Relaxed structures: ReNbTe4

In ReNbTe4 at 4 GPa, every Re atom was replaced by V, Sn or Ta. Each began in the structure of ReNbTe4, and the atoms and the lattice relaxed at 4 GPa within its symmetry.

VNbTe4 (P-6m2), at 4 GPa, spin-polarized, relaxed in rev-vdW-DF2 (VASP):
{"group": "P-6m2", "cell": {"a": 3.548, "c": 13.18}, "sites": [["Nb", "1a", 0, 0, 0], ["Te", "2g", 0, 0, 0.3692], ["Te", "2h", "1/3", "2/3", 0.1417], ["V", "1d", "1/3", "2/3", 0.5]]}

TaNbTe4 (P-6m2), at 4 GPa, relaxed in rev-vdW-DF2 (VASP):
{"group": "P-6m2", "cell": {"a": 3.581, "c": 13.39}, "sites": [["Nb", "1a", 0, 0, 0], ["Ta", "1d", "1/3", "2/3", 0.5], ["Te", "2g", 0, 0, 0.3614], ["Te", "2h", "1/3", "2/3", 0.1386]]}
